Relaxed structures: Ga7PAs2Sb4

One point defect at a time was put into Ga7PAs2Sb4: Sb-on-As antisite (site 1 of 2); Sb vacancy (site 4 of 4). The perfect cell has 28 atoms. Its lattice was held, and the atoms relaxed.

A neutral Sb-on-As antisite (site 1 of 2) in Ga7PAs2Sb4 (Imm2), 28-atom cell, relaxed in r2SCAN:
28
Lattice="-4.1814 4.1815 0 -4.1814 -4.1815 0 2.0907 2.0908 20.591" pbc="T T T"
Ga -4.185 0.01 0.414
Ga -4.178 4.172 0.414
P -4.181 -2.091 1.656
P -4.181 2.091 1.692
Ga -2.113 -2.09 2.926
Ga -2.068 2.09 2.926
As -6.272 0 4.267
As -2.091 0 4.269
Ga -4.182 0.075 5.617
Ga -4.181 4.107 5.617
Sb -4.181 -2.091 7.088
As -4.181 2.091 7.052
Ga -6.165 2.09 8.519
Ga -2.198 2.091 8.519
Sb -6.272 0 10.083
Sb -2.091 0 10.082
Ga -4.181 -0.039 11.643
Ga -0.001 0.039 11.643
Sb -4.181 2.091 13.168
Sb 0 2.091 13.24
Ga -6.25 2.089 14.765
Ga -2.113 2.093 14.765
Sb -2.091 0 16.323
Sb -2.091 4.182 16.33
Ga -4.177 -0.008 17.888
Ga -0.004 0.008 17.888
Sb -4.181 2.091 19.436
Sb 0 2.091 19.45

A neutral Sb-on-As antisite (site 1 of 2) in Ga7PAs2Sb4 (Imm2), 28-atom cell, relaxed in PBEsol:
28
Lattice="-4.1705 4.1711 0 -4.1705 -4.1711 0 2.0853 2.0856 20.5167" pbc="T T T"
Ga -4.176 0.011 0.419
Ga -4.165 4.16 0.419
P -4.171 -2.086 1.647
P -4.171 2.086 1.688
Ga -2.109 -2.084 2.91
Ga -2.062 2.084 2.91
As -6.256 0 4.247
As -2.085 0 4.25
Ga -4.171 0.074 5.593
Ga -4.17 4.097 5.593
As -4.171 2.086 7.021
Sb -4.171 -2.086 7.063
Ga -6.146 2.085 8.487
Ga -2.195 2.086 8.487
Sb -6.256 0 10.046
Sb -2.085 0 10.044
Ga -4.169 -0.044 11.601
Ga -0.001 0.044 11.601
Sb -4.171 2.086 13.114
Sb 0 2.086 13.201
Ga -6.228 2.082 14.714
Ga -2.113 2.089 14.714
Sb -2.085 0 16.265
Sb -2.085 4.171 16.275
Ga -4.165 -0.01 17.827
Ga -0.005 0.01 17.827
Sb -4.171 2.086 19.368
Sb 0 2.086 19.387

A neutral Sb vacancy (site 4 of 4) in Ga7PAs2Sb4 (Imm2), 28-atom cell, relaxed in r2SCAN:
27
Lattice="-4.1814 4.1815 0 -4.1814 -4.1815 0 2.0907 2.0908 20.591" pbc="T T T"
Ga -4.197 0.031 0.465
Ga -0.013 0.016 0.46
P -4.193 -2.042 1.768
P -4.198 2.14 1.778
Ga -2.107 -1.999 3.093
Ga -2.102 2.183 3.075
As -6.285 0.104 4.468
As -2.104 0.133 4.489
Ga -4.206 0.175 5.889
Ga -0.002 0.172 5.889
As -4.031 -1.897 7.325
As -4.36 2.283 7.326
Ga -2.105 2.672 8.066
Ga -2.113 -1.432 9.461
Sb -6.289 0.118 10.077
Ga -4.443 3.777 11.247
Ga -3.956 -0.404 11.251
Sb -4.147 1.727 12.947
Sb -0.067 1.725 12.947
Ga -6.288 1.835 14.53
Ga -2.107 1.962 14.606
Sb -2.106 -0.186 16.161
Sb -2.106 4.032 16.25
Ga -4.167 -0.083 17.823
Ga -4.226 4.1 17.824
Sb -4.192 2.032 19.435
Sb -0.018 2.034 19.438

A neutral Sb vacancy (site 4 of 4) in Ga7PAs2Sb4 (Imm2), 28-atom cell, relaxed in PBEsol:
27
Lattice="-4.1705 4.1711 0 -4.1705 -4.1711 0 2.0853 2.0856 20.5167" pbc="T T T"
Ga -4.187 0.039 0.478
Ga -0.014 0.018 0.471
P -4.183 -2.038 1.771
P -4.189 2.134 1.786
Ga -2.104 -1.994 3.096
Ga -2.097 2.174 3.071
As -6.27 0.095 4.47
As -2.101 0.13 4.492
Ga -4.2 0.158 5.889
Ga -0.001 0.155 5.888
As -4.015 -1.91 7.32
As -4.356 2.261 7.322
Ga -2.1 2.667 8.108
Ga -2.1 -1.491 9.292
Sb -6.271 0.112 10.128
Ga -3.837 -0.397 11.151
Ga -4.533 3.775 11.152
Sb -4.136 1.728 12.875
Sb -0.065 1.729 12.876
Ga -6.271 1.831 14.453
Ga -2.101 1.997 14.527
Sb -2.1 -0.172 16.079
Sb -2.101 4.037 16.204
Ga -4.143 -0.069 17.755
Ga -4.229 4.104 17.758
Sb -4.181 2.035 19.372
Sb -0.02 2.038 19.375
